Sc2PSbO8 (Cmmm)

This crystal was modelled from Sc2BiSbO8 (Cmmm) by replacing Bi by P.

r2SCAN: meta-GGA DFT (VASP), gave the structure
HSE06: hybrid DFT (VASP), at the r2SCAN geometry
PBEsol: plane-wave DFT (VASP), relaxed for itself

Computing times, on virtual CPUs of a shared AMD EPYC server
Method | k-points | One run
r2SCAN (VASP) | 5×5×4 | 4.5 min on 1 CPU
PBEsol (VASP) | 5×5×4 | 2.8 min on 1 CPU
r2SCAN+rVV10 (VASP) | 5×5×4 | 3.4 min on 2 CPUs
mTASK (VASP) | 5×5×4 | 23 min on 1 CPU
HSE06 (VASP) | 3×3×2 | 5.1 min on 8 CPUs
DD-r2SCANH (VASP) | 3×3×2 | 5.1 min on 8 CPUs
One run is the wall time to compute the 12-atom cell from scratch, at fixed geometry with those k-points, plus any analysis of its bands, orbitals and charges, which differs between methods. One run of DD-r2SCANH (VASP) leaves out the run for its permittivity.

Spin-orbit coupling is left out of the properties listed below, though the crystal holds Sb. The formation energy's elemental references include orthorhombic P.

The crystal is orthorhombic (Cmmm). Its primitive cell in extended XYZ format, in Å:
12
Lattice="3.208 -3.3461 0 3.208 3.3461 0 0 0 5.9609" pbc="T T T"
O 1.679 0 0
O 4.738 0 0
O 1.917 0 2.98
O 4.499 0 2.98
O 3.208 -2.151 1.32
O 3.208 2.151 4.641
O 3.208 2.151 1.32
O 3.208 -2.151 4.641
Sc 3.208 0 1.413
Sc 3.208 0 4.547
Sb 0 0 2.98
P 0 0 0

Band gap (eV): r2SCAN gives 1.71, HSE06 gives 2.88, PBEsol gives 1.02
Formation energy (eV/atom): r2SCAN gives −2.631, PBEsol gives −2.503
Volume per atom (Å³): r2SCAN gives 10.66, PBEsol gives 10.65
Bulk modulus (GPa): r2SCAN gives 213, PBEsol gives 205
Harmonic-mean electron mass (m_e): r2SCAN gives 0.399, PBEsol gives 0.367
Harmonic-mean hole mass (m_e): r2SCAN gives 2.03, PBEsol gives 1.98

In r2SCAN the gap is direct; the valence edge is mainly O p; the conduction edge is mainly Sc d and Sb s. The hybrid DD-r2SCANH in the program VASP disagrees on the band gap, giving 3.71 eV.

At 0 K, PBEsol finds no imaginary vibration at the zone centre.